Relaxed structures: Y3TiGa12

One point defect at a time was put into Y3TiGa12: Ga vacancy (site 2 of 5); Ga vacancy (site 3 of 5); N interstitial. The perfect cell has 32 atoms. Its lattice was held, and the atoms relaxed.

Y3TiGa12 (P4/mmm), relaxed in r2SCAN+D3(BJ):
{"group": "P4/mmm", "cell": {"a": 4.153, "c": 16.577}, "sites": [["Ga", "1c", 0.5, 0.5, 0], ["Ga", "1d", 0.5, 0.5, 0.5], ["Ga", "2h", 0.5, 0.5, 0.2527], ["Ga", "4i", 0, 0.5, 0.129], ["Ga", "4i", 0, 0.5, 0.3874], ["Ti", "1b", 0, 0, 0.5], ["Y", "1a", 0, 0, 0], ["Y", "2g", 0, 0, 0.2596]]}

A neutral Ga vacancy (site 2 of 5) in Y3TiGa12 (P4/mmm), 32-atom cell, relaxed in r2SCAN:
{"group": "I4/mmm", "cell": {"a": 5.91, "c": 33.385}, "sites": [["Ga", "2a", 0, 0, 0], ["Ga", "4e", 0, 0, 0.1073], ["Ga", "4e", 0, 0, 0.2631], ["Ga", "4e", 0, 0, 0.3696], ["Ga", "16m", 0.2338, 0.2338, 0.1842], ["Ga", "16m", 0.2357, 0.2357, 0.4473], ["Ti", "4c", 0, 0.5, 0], ["Y", "4d", 0, 0.5, 0.25], ["Y", "8g", 0, 0.5, 0.1186]]}

A neutral Ga vacancy (site 2 of 5) in Y3TiGa12 (P4/mmm), 32-atom cell, relaxed in PBEsol:
{"group": "I4/mmm", "cell": {"a": 5.864, "c": 33.106}, "sites": [["Ga", "2a", 0, 0, 0], ["Ga", "4e", 0, 0, 0.1108], ["Ga", "4e", 0, 0, 0.2577], ["Ga", "4e", 0, 0, 0.373], ["Ga", "16m", 0.2364, 0.2364, 0.4467], ["Ga", "16m", 0.2394, 0.2394, 0.1847], ["Ti", "4c", 0, 0.5, 0], ["Y", "4d", 0, 0.5, 0.25], ["Y", "8g", 0, 0.5, 0.1192]]}

A neutral Ga vacancy (site 2 of 5) in Y3TiGa12 (P4/mmm), 32-atom cell, relaxed in r2SCAN+D3(BJ):
{"group": "I4/mmm", "cell": {"a": 5.873, "c": 33.154}, "sites": [["Ga", "2a", 0, 0, 0], ["Ga", "4e", 0, 0, 0.1081], ["Ga", "4e", 0, 0, 0.2616], ["Ga", "4e", 0, 0, 0.3706], ["Ga", "16m", 0.2353, 0.2353, 0.1844], ["Ga", "16m", 0.2355, 0.2355, 0.4471], ["Ti", "4c", 0, 0.5, 0], ["Y", "4d", 0, 0.5, 0.25], ["Y", "8g", 0, 0.5, 0.1188]]}

A neutral Ga vacancy (site 3 of 5) in Y3TiGa12 (P4/mmm), 32-atom cell, relaxed in r2SCAN:
{"group": "I4mm", "cell": {"a": 5.91, "c": 33.385}, "sites": [["Ga", "2a", 0, 0, 0.2506], ["Ga", "2a", 0, 0, 0.3683], ["Ga", "2a", 0, 0, 0.5135], ["Ga", "2a", 0, 0, 0.6187], ["Ga", "2a", 0, 0, 0.7479], ["Ga", "2a", 0, 0, 0.8798], ["Ga", "2a", 0, 0, 0.9916], ["Ga", "8c", 0.2314, 0.2314, 0.0649], ["Ga", "8c", 0.237, 0.237, 0.4354], ["Ga", "8c", 0.2462, 0.2462, 0.1937], ["Ga", "8c", 0.2476, 0.2476, 0.8063], ["Ti", "4b", 0, 0.5, 0.2512], ["Y", "4b", 0, 0.5, 0.1303], ["Y", "4b", 0, 0.5, 0.3701], ["Y", "4b", 0, 0.5, 0.4993]]}

A neutral Ga vacancy (site 3 of 5) in Y3TiGa12 (P4/mmm), 32-atom cell, relaxed in PBEsol:
{"group": "I4mm", "cell": {"a": 5.864, "c": 33.106}, "sites": [["Ga", "2a", 0, 0, 0.2506], ["Ga", "2a", 0, 0, 0.3702], ["Ga", "2a", 0, 0, 0.5085], ["Ga", "2a", 0, 0, 0.6227], ["Ga", "2a", 0, 0, 0.7481], ["Ga", "2a", 0, 0, 0.8767], ["Ga", "2a", 0, 0, 0.9951], ["Ga", "8c", 0.2374, 0.2374, 0.0646], ["Ga", "8c", 0.2419, 0.2419, 0.4358], ["Ga", "8c", 0.2466, 0.2466, 0.1929], ["Ga", "8c", 0.2479, 0.2479, 0.8068], ["Ti", "4b", 0, 0.5, 0.2509], ["Y", "4b", 0, 0.5, 0.1294], ["Y", "4b", 0, 0.5, 0.3706], ["Y", "4b", 0, 0.5, 0.4994]]}

A neutral Ga vacancy (site 3 of 5) in Y3TiGa12 (P4/mmm), 32-atom cell, relaxed in r2SCAN+D3(BJ):
{"group": "I4mm", "cell": {"a": 5.873, "c": 33.154}, "sites": [["Ga", "2a", 0, 0, 0.2507], ["Ga", "2a", 0, 0, 0.3687], ["Ga", "2a", 0, 0, 0.5121], ["Ga", "2a", 0, 0, 0.6199], ["Ga", "2a", 0, 0, 0.7479], ["Ga", "2a", 0, 0, 0.8788], ["Ga", "2a", 0, 0, 0.9925], ["Ga", "8c", 0.2327, 0.2327, 0.0649], ["Ga", "8c", 0.2385, 0.2385, 0.4355], ["Ga", "8c", 0.2459, 0.2459, 0.1935], ["Ga", "8c", 0.2474, 0.2474, 0.8065], ["Ti", "4b", 0, 0.5, 0.2511], ["Y", "4b", 0, 0.5, 0.13], ["Y", "4b", 0, 0.5, 0.3703], ["Y", "4b", 0, 0.5, 0.4993]]}

A neutral N interstitial in Y3TiGa12 (P4/mmm), 32-atom cell, relaxed in r2SCAN:
{"group": "I4mm", "cell": {"a": 5.91, "c": 33.385}, "sites": [["Ga", "4b", 0, 0.5, 0.0024], ["Ga", "4b", 0, 0.5, 0.1271], ["Ga", "4b", 0, 0.5, 0.2493], ["Ga", "4b", 0, 0.5, 0.372], ["Ga", "8c", 0.2466, 0.2466, 0.3047], ["Ga", "8c", 0.2467, 0.2467, 0.5662], ["Ga", "8c", 0.2496, 0.2496, 0.6936], ["Ga", "8c", 0.2498, 0.2498, 0.4352], ["N", "2a", 0, 0, 0.9355], ["Ti", "2a", 0, 0, 0.2482], ["Ti", "2a", 0, 0, 0.7485], ["Y", "2a", 0, 0, 0.0042], ["Y", "2a", 0, 0, 0.1307], ["Y", "2a", 0, 0, 0.3707], ["Y", "2a", 0, 0, 0.4995], ["Y", "2a", 0, 0, 0.6311], ["Y", "2a", 0, 0, 0.8663]]}

A neutral N interstitial in Y3TiGa12 (P4/mmm), 32-atom cell, relaxed in PBEsol:
{"group": "I4mm", "cell": {"a": 5.864, "c": 33.106}, "sites": [["Ga", "4b", 0, 0.5, 0.0021], ["Ga", "4b", 0, 0.5, 0.1276], ["Ga", "4b", 0, 0.5, 0.2493], ["Ga", "4b", 0, 0.5, 0.3714], ["Ga", "8c", 0.2469, 0.2469, 0.305], ["Ga", "8c", 0.2472, 0.2472, 0.5662], ["Ga", "8c", 0.248, 0.248, 0.4354], ["Ga", "8c", 0.2497, 0.2497, 0.6932], ["N", "2a", 0, 0, 0.9356], ["Ti", "2a", 0, 0, 0.2482], ["Ti", "2a", 0, 0, 0.7484], ["Y", "2a", 0, 0, 0.0042], ["Y", "2a", 0, 0, 0.1305], ["Y", "2a", 0, 0, 0.3707], ["Y", "2a", 0, 0, 0.4998], ["Y", "2a", 0, 0, 0.6308], ["Y", "2a", 0, 0, 0.8666]]}

A neutral N interstitial in Y3TiGa12 (P4/mmm), 32-atom cell, relaxed in r2SCAN+D3(BJ):
{"group": "I4mm", "cell": {"a": 5.873, "c": 33.154}, "sites": [["Ga", "4b", 0, 0.5, 0.0022], ["Ga", "4b", 0, 0.5, 0.1274], ["Ga", "4b", 0, 0.5, 0.2493], ["Ga", "4b", 0, 0.5, 0.3717], ["Ga", "8c", 0.2465, 0.2465, 0.3048], ["Ga", "8c", 0.2467, 0.2467, 0.5662], ["Ga", "8c", 0.2493, 0.2493, 0.4353], ["Ga", "8c", 0.2497, 0.2497, 0.6935], ["N", "2a", 0, 0, 0.9355], ["Ti", "2a", 0, 0, 0.2482], ["Ti", "2a", 0, 0, 0.7485], ["Y", "2a", 0, 0, 0.0044], ["Y", "2a", 0, 0, 0.1306], ["Y", "2a", 0, 0, 0.3708], ["Y", "2a", 0, 0, 0.4996], ["Y", "2a", 0, 0, 0.631], ["Y", "2a", 0, 0, 0.8662]]}
